Relaxed structures: HfSi

One point defect at a time was put into HfSi: Si vacancy; Hf vacancy; Si interstitial. The perfect cell has 32 atoms. Its lattice was held, and the atoms relaxed.

A neutral Si interstitial in HfSi (Pnma), 32-atom cell, relaxed in PBEsol (GPAW):
33
Lattice="-6.8418 0 -5.2104 6.8418 0 -5.2104 0 -7.5298 5.2104" pbc="T T T"
Si -0.213 -0.877 -8.566
Hf 2.226 -0.922 -7.179
Si 0.345 -2.786 -7.097
Si -3.117 -2.876 -5.96
Hf -1.205 -0.987 -5.862
Hf -0.931 -4.706 -5.702
Hf 1.224 -6.557 -4.54
Si 3.167 -4.706 -4.455
Hf 1.224 -2.855 -4.54
Si -3.781 -1 -4.534
Si 3.06 -0.882 -4.534
Si -0.213 -1.006 -3.356
Hf -2.237 -6.591 -3.281
Hf -2.237 -2.822 -3.281
Hf 4.673 -2.523 -3.343
Si -0.342 -4.706 -3.225
Si 4.335 -4.706 -2.318
Hf -4.614 -4.706 -1.957
Hf 2.226 -0.961 -1.968
Hf 1.942 -4.706 -1.933
Si 0.221 -6.633 -1.843
Si 0.221 -2.779 -1.843
Si -3.136 -6.61 -0.739
Si 3.725 -6.537 -0.749
Si -3.136 -2.802 -0.739
Hf -1.205 -0.895 -0.652
Hf -1.228 -4.706 -0.616
Hf 1.171 -6.564 0.644
Hf 1.171 -2.848 0.644
Si 3.108 -4.706 0.743
Hf -2.168 -6.889 1.867
Si -0.307 -4.706 1.904
Si 0.345 -6.627 3.324
